Relaxed structures: VAlO3

Biaxial strain was applied to VAlO3 in the (0001) plane. Positive strain is tensile. The atoms and the rest of the lattice relaxed, so that the only stress is the imposed one.

VAlO3 (R32), +0.5% biaxial strain in the (0001) plane, spin-polarized, relaxed in PBEsol (VASP):
{"group": "R32", "cell": {"a": 4.943, "c": 13.13}, "sites": [["Al", "6c", 0, 0, 0.1018], ["O", "9d", 0, 0.7058, 0], ["O", "9e", 0, 0.3232, 0.5], ["V", "6c", 0, 0, 0.4006]]}

VAlO3 (R32), +1% biaxial strain in the (0001) plane, spin-polarized, relaxed in PBEsol (VASP):
{"group": "R32", "cell": {"a": 4.967, "c": 13.075}, "sites": [["Al", "6c", 0, 0, 0.1021], ["O", "9d", 0, 0.7061, 0], ["O", "9e", 0, 0.3228, 0.5], ["V", "6c", 0, 0, 0.4002]]}

VAlO3 (R32), +1.5% biaxial strain in the (0001) plane, spin-polarized, relaxed in PBEsol (VASP):
{"group": "R32", "cell": {"a": 4.992, "c": 13.02}, "sites": [["Al", "6c", 0, 0, 0.1024], ["O", "9d", 0, 0.7065, 0], ["O", "9e", 0, 0.3223, 0.5], ["V", "6c", 0, 0, 0.3999]]}

VAlO3 (R32), +1.5% biaxial strain in the (0001) plane, other dimensions held, spin-polarized, relaxed in PBEsol (VASP):
{"group": "R32", "cell": {"a": 4.992, "c": 13.187}, "sites": [["Al", "6c", 0, 0, 0.1019], ["O", "9d", 0, 0.7061, 0], ["O", "9e", 0, 0.3222, 0.5], ["V", "6c", 0, 0, 0.4004]]}
